Crystal record: Fe4C2AsCl (P-6m2)

This crystal was built from Co4C2AsCl (P-6m2; itself made from Ti2CS by substitution) by replacing Co by Fe.

VASP relaxed the cell in r2SCAN, with PBE PAW potentials (C, Cl, Fe, As), a 520 eV cutoff, Gaussian smearing of 0.1 eV. A copy was also relaxed with PBEsol (Quantum ESPRESSO) and the machine-learned potential SevenNet-0.

Computing times, on virtual CPUs of a shared Intel Xeon server
Method | k-points | One run
r2SCAN (VASP) | 15×15×4 | not given
r2SCAN (GPAW) | 15×15×4 | 6 min on 8 CPUs
PBEsol (Quantum ESPRESSO) | 15×15×4 | not given
LAK (VASP) | 15×15×4 | not given
SevenNet-0 | n/a | under 1 s on 1 CPU
One run is the wall time to compute the 8-atom cell from scratch, at fixed geometry with those k-points, plus any analysis of its bands, orbitals and charges, which differs between methods.

A machine-learned potential finds that this structure, once disturbed, distorts and gains at least 82 meV per atom. r2SCAN tends to overstate a metal's moments. The formation energy's elemental references include diamond-cubic C. The density of states is a broadened average over interpolated bands, and can be 20% or more from the value at the Fermi level itself. The spins were started parallel, and another order may lie lower.

The crystal is hexagonal, P-6m2 (No. 187), with a = 3.090 Å, c = 11.139 Å. Its sites are C 2g (0, 0, 0.2416); Cl 1e (2/3, 1/3, 0); Fe 2h (1/3, 2/3, 0.1782), 2i (2/3, 1/3, 0.3394); As 1d (1/3, 2/3, 1/2).

Method | Formation energy (eV/atom) | Spin moment per atom (μB) | Volume per atom (Å³) | Density of states at E_F (states/eV per atom)
r2SCAN | 0.226 | 0.87 | 11.51 | 0.47
PBEsol | 0.048 | 0.53 | 10.72 | 0.71
SevenNet-0 | 0.092 | n/a | 11.63 | n/a

It has no band gap in r2SCAN, and the states at the Fermi level are mainly Fe d. LDA in the program GPAW has no result, as it didn't converge within the allowed steps.

At 0 K, SevenNet-0 finds it unstable, with imaginary vibration at the zone centre (down to 156i cm⁻¹). In r2SCAN it is unstable against its elements.